Relaxed structures from a DFT study of H on O's site in Ga2O3 (C2/m)

They can include metastable forms and reference structures, such as a clean host or a free molecule. Learned potentials proposed many of the starting structures, and made any amorphous part.

A periodic cell (Ga32HO47, charge +1), relaxed in r2SCAN:
80
Lattice="7.5168 1.5199 -5.6385 -6.1282 7.5993 -0.0024 4.7396 7.5993 5.6432" pbc="T T T"
O 3.426 6.082 -5.285
Ga 5.32 3.042 -4.605
Ga 5.307 6.079 -4.595
O 7.231 3.028 -4.25
O 1.102 7.607 -4.257
Ga 8.218 4.556 -3.97
Ga 2.092 6.079 -3.979
Ga 2.108 9.116 -3.98
O 4.949 1.526 -3.443
O 4.95 4.557 -3.438
O 4.938 7.609 -3.431
H 2.56 9.118 -2.403
O 2.578 3.026 -2.212
O 2.549 6.084 -2.192
O 8.711 7.603 -2.194
O 2.554 12.149 -2.186
Ga 5.428 4.554 -1.669
Ga -0.693 6.078 -1.66
Ga 5.442 7.591 -1.665
Ga -0.722 9.119 -1.675
Ga 5.446 10.634 -1.667
O 0.3 4.553 -1.382
O 6.43 6.072 -1.365
O 0.328 7.617 -1.412
O 6.439 9.112 -1.382
O 0.327 10.622 -1.414
O 6.435 12.151 -1.378
Ga 2.208 4.521 -1.051
Ga 2.2 1.515 -1.045
Ga 8.341 6.106 -1.032
Ga 8.347 9.13 -1.041
Ga 2.16 7.476 -0.927
Ga 2.16 10.761 -0.922
O 4.097 4.559 -0.356
O -2.022 6.083 -0.351
O 4.054 7.626 -0.403
O -2.028 9.119 -0.352
O 10.232 9.12 -0.357
O 4.059 10.609 -0.4
O 4.099 13.669 -0.345
O 2.017 9.119 0.253
O 8.172 10.642 0.341
O 2.034 3.03 0.357
O 2.03 6.036 0.386
O -4.087 7.598 0.351
O 8.17 7.602 0.356
O 2.033 12.192 0.397
Ga -2.196 7.594 1.033
Ga 3.944 9.118 1.025
Ga -2.209 10.626 1.046
Ga 3.929 15.208 1.043
Ga 3.927 6.056 1.068
Ga 3.937 12.18 1.072
O -0.277 7.596 1.345
O -0.284 10.638 1.345
O -0.305 4.552 1.39
O 5.826 6.096 1.368
O 5.841 9.12 1.354
O 5.84 12.152 1.37
Ga 0.709 9.119 1.649
Ga 0.684 6.065 1.691
Ga 6.845 7.606 1.672
Ga 6.847 10.634 1.657
Ga 0.675 12.174 1.693
O 3.575 4.539 2.213
O 3.553 7.605 2.176
O -2.58 9.101 2.206
O 3.56 10.632 2.178
O 3.578 13.695 2.214
O 1.191 9.121 3.415
O 1.187 12.16 3.444
O 1.185 15.196 3.443
Ga 4.036 7.599 3.96
Ga 4.035 10.635 3.962
Ga -2.082 12.153 3.986
O 5.036 9.118 4.25
O -1.092 13.679 4.252
Ga 0.828 10.637 4.592
Ga 0.816 13.676 4.6
O 2.713 10.639 5.283

A periodic cell (Ga32HO47, charge -1), relaxed in r2SCAN:
80
Lattice="7.5168 1.5199 -5.6385 -6.1282 7.5993 -0.0024 4.7396 7.5993 5.6432" pbc="T T T"
O 3.423 6.056 -5.275
Ga 5.361 2.996 -4.589
Ga 5.312 6.057 -4.582
O 1.043 7.54 -4.391
O 7.255 2.896 -4.17
Ga 2.043 6.05 -4.002
Ga 8.179 4.472 -3.936
Ga 2.179 8.932 -3.614
O 4.909 1.498 -3.43
O 4.998 4.523 -3.442
O 5.001 7.587 -3.42
O 2.599 5.87 -2.261
H 2.828 10.104 -2.329
O 2.533 2.965 -2.175
O 8.656 7.647 -2.213
O 2.554 12.352 -2.201
Ga 5.398 4.548 -1.656
Ga -0.753 6.047 -1.66
Ga -0.727 9.1 -1.661
Ga 5.448 7.609 -1.649
Ga 5.439 10.662 -1.64
O 0.26 4.53 -1.399
O 0.237 7.56 -1.369
Ga 2.236 7.58 -1.374
O 0.281 10.627 -1.38
O 6.417 12.19 -1.366
O 6.392 6.073 -1.347
O 6.419 9.136 -1.338
Ga 8.327 9.16 -1.059
Ga 2.159 1.473 -0.967
Ga 2.167 4.494 -1.022
Ga 8.299 6.159 -1.024
Ga 2.204 10.784 -1.037
O 4.066 7.609 -0.404
O 10.19 9.121 -0.367
O 4.059 13.679 -0.35
O 4.083 4.521 -0.341
O -2.055 6.052 -0.33
O -2.047 9.101 -0.335
O 4.132 10.673 -0.313
O 2.035 9.162 0.232
O 2.022 6.044 0.311
O 2.009 2.999 0.385
O -4.11 7.562 0.449
O 8.134 7.617 0.374
O 8.153 10.641 0.358
O 2.008 12.189 0.373
Ga 3.878 6.083 1.011
Ga 3.889 9.116 0.995
Ga -2.202 7.589 1.054
Ga -2.211 10.632 1.056
Ga 3.905 12.15 1.059
Ga 3.904 15.185 1.05
O -0.294 4.515 1.348
O 5.802 6.085 1.368
O -0.285 7.587 1.369
O 5.802 9.102 1.397
O -0.293 10.635 1.366
O 5.803 12.111 1.377
Ga 0.705 6.046 1.631
Ga 0.731 9.111 1.59
Ga 6.809 7.592 1.709
Ga 6.83 10.611 1.687
Ga 0.674 12.166 1.691
O 3.56 4.564 2.198
O 3.526 7.607 2.182
O -2.517 9.118 2.222
O 3.504 10.614 2.199
O 3.519 13.658 2.209
O 1.151 9.142 3.398
O 1.169 12.169 3.456
O 1.15 15.176 3.484
Ga 4.013 7.59 3.97
Ga 4.008 10.612 3.959
Ga -2.133 12.168 3.976
O -1.107 13.676 4.21
O 5 9.102 4.29
Ga 0.811 10.638 4.598
Ga 0.776 13.672 4.665
O 2.701 10.606 5.292

A periodic cell (Ga32HO47, charge +1), relaxed in r2SCAN:
80
Lattice="7.5168 1.5199 -5.6385 -6.1282 7.5993 -0.0024 4.7396 7.5993 5.6432" pbc="T T T"
O 3.421 6.104 -5.317
Ga 5.305 3.035 -4.589
Ga 5.304 6.078 -4.594
O 7.212 3.034 -4.256
O 1.087 7.621 -4.253
Ga 8.199 4.561 -3.989
Ga 2.087 6.102 -3.988
Ga 2.103 9.129 -3.967
O 4.945 7.624 -3.457
O 4.911 1.517 -3.425
O 4.952 4.566 -3.442
O 2.587 3.112 -2.255
O 2.575 6.108 -2.216
O 8.714 7.589 -2.189
O 2.57 9.125 -2.199
O 2.563 12.161 -2.221
Ga 5.421 4.555 -1.667
Ga -0.704 6.09 -1.66
Ga 5.427 7.598 -1.666
Ga -0.711 9.112 -1.663
Ga 5.42 10.632 -1.674
O 0.293 4.573 -1.368
O 6.421 6.076 -1.38
O 0.29 7.603 -1.351
O 6.431 9.117 -1.396
O 0.282 10.629 -1.367
O 6.431 12.149 -1.402
Ga 2.217 1.636 -1.165
Ga 2.212 4.605 -1.054
Ga 2.209 10.643 -1.056
Ga 8.333 6.074 -1.041
Ga 2.212 7.614 -1.044
Ga 8.339 9.109 -1.042
O -2.1 6.145 -0.359
O -2.108 9.05 -0.36
O 4.103 10.644 -0.357
O 4.095 4.546 -0.348
O 4.106 7.601 -0.349
O 10.231 9.119 -0.343
O 4.092 13.68 -0.344
O 2.027 3.025 0.328
O 2.054 6.08 0.349
O 2.056 9.127 0.348
O 8.165 10.642 0.338
O 2.033 12.151 0.336
O 8.155 7.599 0.365
H -4.227 7.601 0.565
Ga 3.934 6.085 1.048
Ga 3.939 9.123 1.042
Ga 3.914 12.164 1.049
Ga 3.918 15.202 1.046
Ga -2.071 7.596 1.076
Ga -2.229 10.638 1.051
O -0.3 4.577 1.359
O 5.839 6.073 1.404
O -0.225 7.591 1.377
O 5.848 9.127 1.399
O -0.316 10.599 1.354
O 5.825 12.189 1.357
Ga 6.819 10.672 1.617
Ga 0.678 12.125 1.609
Ga 0.751 6.059 1.679
Ga 6.835 7.599 1.675
Ga 0.751 9.124 1.669
O 3.566 4.559 2.208
O 3.588 7.602 2.213
O -2.583 9.084 2.179
O 3.59 10.638 2.206
O 3.542 13.689 2.216
O 1.207 9.103 3.437
O 1.204 12.09 3.376
O 1.098 15.198 3.502
Ga 4.051 7.596 3.987
Ga 4.038 10.644 3.983
Ga -2.099 12.15 3.984
O 5.054 9.124 4.308
O -1.074 13.668 4.301
Ga 0.832 13.562 4.471
Ga 0.821 10.605 4.585
O 2.705 10.655 5.288

A periodic cell (Ga32HO47, charge -1), relaxed in r2SCAN:
80
Lattice="7.5168 1.5199 -5.6385 -6.1282 7.5993 -0.0024 4.7396 7.5993 5.6432" pbc="T T T"
O 3.429 6.081 -5.29
Ga 5.399 3.007 -4.58
Ga 5.292 6.06 -4.584
O 7.314 2.954 -4.276
O 1.194 7.694 -4.304
Ga 8.223 4.517 -3.982
Ga 2.086 6.127 -3.981
Ga 2.489 9.129 -3.976
O 4.97 1.521 -3.427
O 4.982 4.516 -3.436
O 5.009 7.464 -3.324
O 2.562 3.064 -2.238
O 2.523 6.085 -2.19
O 8.671 7.599 -2.234
O 2.541 12.15 -2.196
O 2.504 9.118 -2.075
Ga 5.408 4.56 -1.656
Ga -0.771 6.106 -1.627
Ga 5.44 7.566 -1.57
Ga -0.744 9.109 -1.639
Ga 5.455 10.644 -1.572
O 0.254 4.591 -1.354
O 6.44 6.045 -1.304
O 0.246 7.599 -1.316
O 6.429 9.103 -1.315
O 0.245 10.632 -1.324
O 6.445 12.173 -1.312
Ga 2.217 1.486 -1.208
Ga 8.359 6.081 -1.057
Ga 8.365 9.117 -1.057
Ga 2.168 4.565 -1.044
Ga 2.167 7.6 -1.015
Ga 2.172 10.637 -1.013
O 4.056 4.575 -0.362
H -4.429 7.563 -0.436
O 10.25 9.118 -0.364
O 4.113 13.681 -0.361
O -2.132 6.109 -0.328
O 4.074 7.597 -0.303
O -2.135 9.084 -0.344
O 4.085 10.649 -0.31
O 2.014 3.03 0.322
O 8.212 7.602 0.305
O 1.987 6.092 0.371
O 1.989 9.118 0.432
O 8.199 10.627 0.353
O 2.046 12.171 0.366
Ga -2.245 10.645 1.022
Ga 3.879 6.091 1.07
Ga 3.879 9.13 1.086
Ga 3.935 12.175 1.056
Ga 4.006 15.226 1.057
Ga -2.461 7.597 1.25
O -0.309 4.518 1.36
O 5.81 6.082 1.363
O -0.432 7.591 1.411
O 5.82 9.143 1.367
O -0.334 10.662 1.363
O 5.844 12.179 1.383
Ga 6.829 7.61 1.535
Ga 0.608 6.086 1.646
Ga 6.849 10.66 1.628
Ga 0.687 12.159 1.637
Ga 0.593 9.099 1.673
O 3.513 4.56 2.186
O 3.558 7.608 2.232
O 3.553 10.671 2.215
O 3.64 13.706 2.204
O -2.491 9.248 2.31
O 1.333 15.199 3.233
O 1.134 9.126 3.434
O 1.202 12.147 3.406
Ga -2.109 12.12 3.94
Ga 4.081 7.592 3.994
Ga 4.027 10.664 3.976
O -1.098 13.629 4.145
O 5.038 9.151 4.189
Ga 0.816 13.709 4.453
Ga 0.83 10.645 4.615
O 2.713 10.622 5.293

A periodic cell (Ga32HO47, charge +1), relaxed in r2SCAN:
80
Lattice="7.5168 1.5199 -5.6385 -6.1282 7.5993 -0.0024 4.7396 7.5993 5.6432" pbc="T T T"
O 3.433 6.055 -5.293
Ga 5.348 3.053 -4.566
Ga 5.317 6.069 -4.607
O 7.251 3.044 -4.265
O 1.118 7.593 -4.241
Ga 8.238 4.568 -3.97
Ga 2.112 6.069 -3.972
Ga 2.114 9.118 -3.973
O 4.937 7.605 -3.451
O 4.972 1.52 -3.441
O 4.955 4.567 -3.431
O 2.577 3.043 -2.222
O 2.578 6.086 -2.195
O 8.611 7.637 -2.185
O 2.574 9.123 -2.191
O 2.562 12.174 -2.192
Ga 5.423 4.581 -1.655
Ga -0.693 6.076 -1.666
Ga 5.344 7.596 -1.686
Ga -0.697 9.13 -1.669
Ga 5.345 10.628 -1.687
H 6.136 9.115 -1.457
O 0.305 4.561 -1.374
O 6.404 6.129 -1.368
O 0.292 10.656 -1.376
O 6.401 12.1 -1.367
O 0.284 7.604 -1.341
Ga 2.225 1.528 -1.054
Ga 2.213 4.562 -1.048
Ga 8.325 6.088 -1.032
Ga 2.19 7.6 -1.038
Ga 8.553 9.119 -1.004
Ga 2.188 10.644 -1.038
O -2.032 6.07 -0.361
O -2.029 9.118 -0.359
O 4.094 4.572 -0.344
O 4.082 7.614 -0.343
O 10.331 9.117 -0.333
O 4.079 10.632 -0.347
O 4.091 13.692 -0.349
O 2.045 3.044 0.349
O -4.094 7.593 0.33
O 8.177 7.646 0.334
O 8.175 10.592 0.336
O 2.032 6.09 0.366
O 2.02 9.117 0.367
O 2.032 12.17 0.356
Ga -2.217 7.595 1.007
Ga -2.206 10.645 1.036
Ga 3.922 6.075 1.06
Ga 3.906 9.12 1.066
Ga 3.921 12.161 1.053
Ga 3.962 15.188 1.07
O 5.854 9.122 1.232
O -0.297 4.558 1.377
O 5.837 6.086 1.374
O -0.338 7.597 1.442
O -0.306 10.641 1.38
O 5.835 12.16 1.372
Ga 6.835 7.608 1.65
Ga 0.687 6.084 1.654
Ga 0.677 9.115 1.654
Ga 6.829 10.636 1.654
Ga 0.699 12.16 1.666
O 3.554 4.554 2.213
O 3.583 7.599 2.222
O -2.584 9.105 2.188
O 3.568 10.636 2.211
O 3.557 13.681 2.209
O 1.176 12.129 3.436
O 1.169 15.2 3.419
O 1.093 9.075 3.45
Ga 4.134 7.583 3.974
Ga 4.046 10.64 3.987
Ga -2.091 12.129 3.981
O 5.074 9.132 4.224
O -1.066 13.633 4.268
Ga 0.805 10.623 4.6
Ga 0.834 13.664 4.58
O 2.705 10.611 5.284

A periodic cell (Ga32HO47, charge -1), relaxed in r2SCAN:
80
Lattice="7.5168 1.5199 -5.6385 -6.1282 7.5993 -0.0024 4.7396 7.5993 5.6432" pbc="T T T"
O 3.396 6.047 -5.308
Ga 5.303 6.086 -4.595
Ga 5.332 3.075 -4.533
O 7.242 3.065 -4.261
O 1.112 7.603 -4.238
Ga 8.229 4.59 -3.969
Ga 2.098 6.074 -3.972
Ga 2.099 9.135 -3.968
O 4.853 7.578 -3.496
O 5.004 1.532 -3.404
O 4.971 4.604 -3.393
O 2.526 3.021 -2.225
O 2.501 6.078 -2.185
O 8.89 7.549 -2.214
O 2.476 9.143 -2.175
O 2.497 12.205 -2.182
Ga 5.31 7.924 -1.691
Ga 5.29 10.327 -1.703
Ga 5.424 13.508 -1.654
Ga 5.453 4.74 -1.628
Ga -0.685 6.082 -1.637
Ga -0.677 9.185 -1.635
O 0.278 4.541 -1.356
O 6.383 6.332 -1.389
O 6.374 11.916 -1.419
O 0.265 7.626 -1.288
O 0.263 10.746 -1.347
H 7.04 9.097 -1.237
Ga 2.188 1.509 -1.067
Ga 2.187 4.546 -1.048
Ga 8.314 6.133 -1.02
Ga 2.178 7.603 -1.014
Ga 8.523 9.12 -1.047
Ga 2.165 10.68 -1.015
O 4.078 4.578 -0.361
O -2.055 6.09 -0.372
O -2.052 9.114 -0.377
O 4.014 7.565 -0.307
O 10.298 9.108 -0.301
O 4.005 10.677 -0.311
O 4.114 13.639 -0.327
O 2.015 3.05 0.329
O -4.137 7.588 0.311
O 1.995 6.065 0.378
O 8.237 7.541 0.428
O 1.99 9.122 0.384
O 8.23 10.688 0.424
O 1.992 12.199 0.377
Ga -2.249 7.594 1.033
Ga 3.888 9.116 1.05
Ga -2.216 10.63 1.025
Ga 3.89 6.069 1.063
Ga 3.918 12.157 1.051
Ga 3.953 15.184 1.092
O 5.849 9.109 1.227
O -0.305 4.581 1.39
O 5.809 6.062 1.365
O -0.312 10.612 1.373
O 5.84 12.16 1.364
O -0.343 7.598 1.536
Ga 6.817 7.58 1.624
Ga 6.822 10.631 1.637
Ga 0.703 6.079 1.722
Ga 0.699 9.118 1.725
Ga 0.664 12.142 1.676
O -2.674 9.136 2.128
O 3.584 4.521 2.206
O 3.589 7.593 2.227
O 3.598 10.638 2.217
O 3.602 13.666 2.239
O 1.363 9.175 3.43
O 1.134 12.116 3.447
O 1.11 15.177 3.411
Ga 4.077 7.524 3.989
Ga 4.011 10.613 3.999
O 5.025 9.09 4.244
O -1.115 13.562 4.265
Ga 0.778 10.59 4.617
Ga 0.791 13.649 4.583
O 2.714 10.657 5.326

A periodic cell (Ga32HO47, atomic moments summing to 0.8 μB), relaxed in r2SCAN:
80
Lattice="7.5168 1.5199 -5.6385 -6.1282 7.5993 -0.0024 4.7396 7.5993 5.6432" pbc="T T T"
O 3.412 6.056 -5.291
Ga 5.33 3.059 -4.552
Ga 5.311 6.079 -4.594
O 7.238 3.054 -4.263
O 1.103 7.602 -4.235
Ga 8.228 4.577 -3.965
Ga 2.096 6.077 -3.968
Ga 2.098 9.128 -3.969
O 4.913 7.602 -3.461
O 4.977 1.527 -3.415
O 4.964 4.587 -3.408
O 2.541 3.029 -2.214
O 2.537 6.083 -2.188
O 8.764 7.593 -2.194
O 2.524 9.133 -2.183
O 2.527 12.186 -2.184
Ga 5.349 7.794 -1.675
Ga 5.337 10.445 -1.682
Ga 5.442 4.671 -1.637
Ga -0.69 6.083 -1.647
Ga -0.69 9.164 -1.648
Ga 5.425 13.569 -1.645
O 0.291 4.552 -1.361
O 6.393 6.247 -1.377
O 0.277 10.707 -1.358
O 6.386 11.992 -1.391
O 0.272 7.619 -1.304
H 6.758 9.111 -1.299
Ga 2.198 1.516 -1.049
Ga 2.2 4.554 -1.043
Ga 8.321 6.108 -1.022
Ga 2.187 7.602 -1.026
Ga 8.457 9.119 -1.021
Ga 2.179 10.659 -1.024
O -2.045 6.08 -0.36
O -2.042 9.116 -0.361
O 4.086 4.574 -0.348
O 4.057 7.599 -0.321
O 10.275 9.113 -0.315
O 4.051 10.646 -0.323
O 4.099 13.66 -0.331
O 2.03 3.042 0.348
O -4.117 7.59 0.33
O 2.021 6.08 0.373
O 8.197 7.59 0.387
O 2.006 9.12 0.376
O 8.195 10.645 0.385
O 2.014 12.179 0.37
Ga -2.225 7.593 1.015
Ga -2.21 10.634 1.039
Ga 3.909 6.067 1.066
Ga 3.894 9.117 1.068
Ga 3.918 12.161 1.06
Ga 3.943 15.192 1.078
O 5.849 9.117 1.238
O -0.298 4.571 1.383
O 5.823 6.067 1.375
O -0.308 10.625 1.378
O 5.833 12.162 1.375
O -0.337 7.593 1.503
Ga 6.818 7.591 1.647
Ga 0.703 6.08 1.691
Ga 0.69 9.114 1.691
Ga 6.822 10.637 1.653
Ga 0.684 12.147 1.676
O 3.568 4.532 2.217
O 3.585 7.592 2.223
O -2.611 9.109 2.17
O 3.577 10.639 2.22
O 3.573 13.677 2.229
O 1.241 9.124 3.442
O 1.145 12.127 3.449
O 1.135 15.188 3.425
Ga 4.07 7.549 3.992
Ga 4.03 10.626 3.999
O 5.037 9.1 4.24
O -1.104 13.599 4.275
Ga 0.794 10.608 4.611
Ga 0.803 13.659 4.592
O 2.706 10.638 5.31

A periodic cell (Ga64HO95, charge +1), relaxed in r2SCAN:
160
Lattice="0 -12.1589 0 10.8679 0 5.6456 -2.7772 -6.0795 11.2817" pbc="T T T"
O -0.284 -10.633 1.383
O -0.306 -7.6 1.371
O -0.306 -4.554 1.371
O -0.283 -1.523 1.384
Ga 0.711 -12.156 1.663
Ga 0.709 -9.108 1.663
Ga 0.692 -6.076 1.659
Ga 0.711 -3.046 1.663
O 3.55 -10.653 2.185
O 3.565 -7.606 2.209
O 3.566 -4.555 2.209
O 3.551 -1.509 2.184
O 1.181 -12.159 3.442
O 1.181 -9.123 3.438
O 1.174 -6.079 3.432
O 1.183 -3.034 3.439
Ga 3.946 -1.525 3.95
Ga 3.948 -10.645 3.95
Ga 4.038 -7.612 3.982
Ga 4.037 -4.556 3.982
H 4.74 -12.163 4.18
O 5.007 -9.173 4.268
O 5.028 -6.083 4.269
O 5.007 -2.993 4.267
Ga 0.788 -13.68 4.599
Ga 7.15 -12.16 4.639
Ga 0.789 -10.638 4.599
Ga 6.924 -9.125 4.603
Ga 0.815 -7.598 4.592
Ga 6.935 -6.08 4.593
Ga 0.815 -4.56 4.592
Ga 6.924 -3.036 4.603
O 2.686 -13.668 5.29
O 8.931 -12.16 5.304
O 2.686 -10.649 5.289
O 8.816 -9.137 5.284
O 2.704 -7.604 5.289
O 8.816 -6.08 5.287
O 2.704 -4.555 5.289
O 8.816 -3.023 5.284
O 0.629 -12.159 5.998
O 6.775 -10.686 5.978
O 0.642 -9.121 5.995
O 6.762 -7.612 5.991
O 0.648 -6.079 5.989
O 6.762 -4.547 5.991
O 0.642 -3.038 5.995
O 6.774 -1.474 5.978
Ga 2.51 -12.16 6.699
Ga 8.687 -10.629 6.714
Ga 2.528 -9.114 6.69
Ga 8.652 -7.598 6.691
Ga 2.532 -6.079 6.684
Ga 8.652 -4.56 6.691
Ga 2.527 -3.046 6.691
Ga 8.688 -1.532 6.714
O 4.458 -12.157 6.878
O -1.702 -13.679 7.016
O -1.701 -10.633 7.016
O 4.444 -9.122 7.008
O -1.693 -7.595 7.016
O 4.44 -6.077 7.02
O -1.693 -4.558 7.016
O 4.443 -3.033 7.008
Ga -0.696 -15.195 7.302
Ga 5.431 -13.669 7.3
Ga -0.71 -12.156 7.306
Ga 5.432 -10.643 7.299
Ga -0.696 -9.116 7.302
Ga 5.434 -7.598 7.309
Ga -0.687 -6.076 7.295
Ga 5.433 -4.556 7.309
O 2.182 -13.679 7.844
O 8.307 -12.16 7.843
O 2.183 -10.64 7.844
O 8.288 -9.12 7.848
O 2.174 -7.598 7.844
O 8.29 -6.079 7.847
O 2.173 -4.562 7.845
O 8.287 -3.039 7.848
O -0.204 -15.192 9.071
O 5.908 -13.672 9.067
O -0.215 -12.16 9.073
O 5.908 -10.647 9.066
O -0.204 -9.127 9.071
O 5.911 -7.601 9.081
O -0.213 -6.08 9.07
O 5.91 -4.559 9.081
Ga 2.645 -13.683 9.623
Ga 8.759 -12.163 9.626
Ga 2.645 -10.644 9.623
Ga 8.765 -9.118 9.626
Ga 2.655 -7.605 9.613
Ga 8.773 -6.083 9.621
Ga 2.654 -4.565 9.613
Ga 8.765 -3.049 9.625
O 3.644 -15.201 9.907
O 9.759 -13.682 9.906
O 3.649 -12.163 9.883
O 9.759 -10.642 9.906
O 3.645 -9.125 9.907
O 9.772 -7.604 9.907
O 3.643 -6.084 9.928
O 9.772 -4.561 9.906
Ga -0.56 -16.712 10.224
Ga 5.55 -15.196 10.235
Ga -0.575 -13.676 10.232
Ga 5.551 -12.16 10.239
Ga -0.574 -10.644 10.232
Ga 5.551 -9.123 10.234
Ga -0.56 -7.609 10.224
Ga 5.557 -6.08 10.237
O 1.321 -16.717 10.923
O 7.43 -15.2 10.932
O 1.313 -13.676 10.93
O 7.43 -12.159 10.935
O 1.314 -10.644 10.929
O 7.431 -9.118 10.933
O 1.321 -7.603 10.924
O 7.439 -6.08 10.934
O -0.737 -15.196 11.632
O 5.375 -13.68 11.632
O -0.744 -12.16 11.637
O 5.376 -10.639 11.631
O -0.735 -9.123 11.632
O 5.377 -7.596 11.64
O -0.746 -6.08 11.621
O 5.377 -4.565 11.64
Ga 1.145 -15.189 12.316
Ga 7.258 -13.68 12.335
Ga 1.139 -12.16 12.333
Ga 7.259 -10.636 12.335
Ga 1.147 -9.13 12.316
Ga 7.267 -7.598 12.331
Ga 1.136 -6.08 12.282
Ga 7.267 -4.559 12.33
O 3.048 -15.201 12.662
O 3.051 -12.158 12.653
O 3.049 -9.116 12.662
O 3.019 -6.079 12.711
Ga 4.037 -16.722 12.928
Ga 4.045 -13.678 12.942
Ga 4.046 -10.638 12.942
Ga 4.038 -7.594 12.928
O 6.89 -15.205 13.495
O 6.895 -12.159 13.492
O 6.89 -9.113 13.495
O 6.901 -6.079 13.5
O 4.437 -16.762 14.732
O 4.502 -13.694 14.722
O 4.502 -10.625 14.723
O 4.436 -7.558 14.733
Ga 7.472 -6.082 15.243
Ga 7.387 -15.197 15.263
Ga 7.381 -12.163 15.263
Ga 7.388 -9.128 15.263
O 8.406 -16.701 15.547
O 8.406 -7.622 15.547
O 8.381 -13.679 15.553
O 8.382 -10.645 15.553

A periodic cell (Ga64HO95, charge -1), relaxed in r2SCAN:
160
Lattice="0 -12.1589 0 10.8679 0 5.6456 -2.7772 -6.0795 11.2817" pbc="T T T"
O -0.28 -10.626 1.378
O -0.296 -7.586 1.372
O -0.295 -4.558 1.372
O -0.279 -1.518 1.378
Ga 0.715 -12.15 1.664
Ga 0.712 -9.101 1.662
Ga 0.7 -6.071 1.667
Ga 0.713 -3.041 1.661
O 3.502 -10.613 2.134
O 3.506 -1.532 2.138
O 3.583 -7.604 2.216
O 3.583 -4.543 2.217
O 1.156 -9.108 3.44
O 1.178 -6.075 3.437
O 1.156 -3.038 3.44
O 1.137 -12.152 3.45
Ga 3.935 -10.937 3.943
Ga 3.941 -1.205 3.946
Ga 4.071 -7.689 3.991
Ga 4.073 -4.454 3.992
O 4.983 -9.305 4.231
O 4.987 -2.84 4.233
O 4.99 -6.072 4.269
H 5.642 -12.171 4.441
Ga 7.146 -12.156 4.545
Ga 0.805 -13.682 4.615
Ga 0.802 -10.622 4.615
Ga 6.899 -9.152 4.609
Ga 0.826 -7.59 4.598
Ga 6.898 -6.075 4.603
Ga 0.828 -4.558 4.595
Ga 6.904 -2.996 4.608
O 2.643 -13.706 5.335
O 8.899 -12.155 5.309
O 2.641 -10.599 5.334
O 8.839 -9.085 5.304
O 2.719 -7.605 5.29
O 8.809 -6.075 5.279
O 2.716 -4.545 5.287
O 8.841 -3.066 5.304
O 0.614 -12.154 6.01
O 0.62 -9.088 6.002
O 6.751 -7.596 5.992
O 0.658 -6.076 5.991
O 6.752 -4.554 5.992
O 0.621 -3.062 6.003
O 6.844 -10.558 6.055
O 6.847 -1.598 6.059
Ga 2.512 -12.155 6.687
Ga 8.684 -10.607 6.723
Ga 2.532 -9.122 6.68
Ga 8.658 -7.591 6.675
Ga 2.548 -6.075 6.671
Ga 8.658 -4.554 6.676
Ga 2.528 -3.028 6.682
Ga 8.685 -1.539 6.724
O 4.468 -12.156 6.903
O -1.699 -13.668 7.023
O -1.699 -10.634 7.023
O 4.443 -9.115 7.027
O -1.695 -7.587 7.011
O 4.443 -6.075 7.039
O -1.694 -4.556 7.011
O 4.439 -3.037 7.026
Ga -0.704 -15.192 7.306
Ga 5.452 -13.679 7.279
Ga -0.702 -12.15 7.32
Ga 5.452 -10.634 7.28
Ga -0.705 -9.109 7.306
Ga 5.437 -7.597 7.313
Ga -0.687 -6.071 7.287
Ga 5.437 -4.551 7.312
O 2.184 -7.593 7.838
O 8.294 -6.073 7.837
O 2.182 -4.559 7.838
O 2.174 -13.669 7.864
O 8.331 -12.153 7.857
O 2.175 -10.642 7.863
O 8.325 -9.086 7.871
O 8.329 -3.061 7.872
O -0.211 -15.188 9.072
O 5.902 -13.669 9.067
O -0.217 -12.154 9.089
O 5.903 -10.642 9.067
O -0.21 -9.12 9.071
O 5.915 -7.594 9.085
O -0.222 -6.074 9.061
O 5.915 -4.556 9.084
Ga 2.647 -13.678 9.631
Ga 8.785 -12.155 9.632
Ga 2.647 -10.637 9.63
Ga 8.788 -9.098 9.639
Ga 2.655 -7.598 9.609
Ga 8.769 -6.075 9.611
Ga 2.654 -4.559 9.609
Ga 8.79 -3.051 9.64
O 3.65 -15.198 9.905
O 9.768 -13.68 9.929
O 3.651 -12.157 9.899
O 9.766 -10.627 9.928
O 3.65 -9.117 9.908
O 9.779 -7.579 9.92
O 3.644 -6.077 9.939
O 9.779 -4.572 9.921
Ga -0.57 -16.71 10.226
Ga 5.553 -15.19 10.233
Ga -0.578 -13.674 10.241
Ga 5.554 -12.155 10.23
Ga -0.577 -10.633 10.242
Ga 5.554 -9.119 10.233
Ga -0.569 -7.598 10.226
Ga 5.554 -6.074 10.245
O 1.317 -16.72 10.903
O 7.438 -15.193 10.928
O 1.315 -13.673 10.936
O 7.438 -12.154 10.93
O 1.315 -10.636 10.936
O 7.438 -9.115 10.928
O 1.317 -7.588 10.903
O 7.44 -6.074 10.925
O -0.752 -15.176 11.616
O 5.38 -13.675 11.635
O -0.737 -12.153 11.647
O 5.381 -10.633 11.636
O -0.75 -9.13 11.616
O 5.385 -7.59 11.636
O -0.764 -6.074 11.601
O 5.384 -4.558 11.636
Ga 1.147 -15.193 12.325
Ga 7.266 -13.669 12.328
Ga 7.267 -10.637 12.328
Ga 1.149 -9.113 12.327
Ga 7.267 -7.596 12.329
Ga 1.133 -6.074 12.314
Ga 7.267 -4.55 12.328
Ga 1.142 -12.153 12.358
O 3.062 -15.203 12.643
O 3.058 -12.152 12.645
O 3.064 -9.101 12.645
O 3.048 -6.073 12.774
Ga 4.044 -13.677 12.947
Ga 4.045 -10.627 12.947
Ga 4.074 -16.704 12.974
Ga 4.074 -7.599 12.975
O 6.925 -15.182 13.479
O 6.888 -12.153 13.491
O 6.926 -9.125 13.478
O 6.925 -6.073 13.483
O 4.71 -16.646 14.692
O 4.462 -13.687 14.734
O 4.463 -10.623 14.735
O 4.719 -7.665 14.689
Ga 7.431 -6.077 15.247
Ga 7.366 -15.19 15.261
Ga 7.376 -12.157 15.264
Ga 7.367 -9.124 15.261
O 8.39 -16.699 15.535
O 8.38 -13.672 15.541
O 8.38 -10.641 15.541
O 8.39 -7.614 15.534
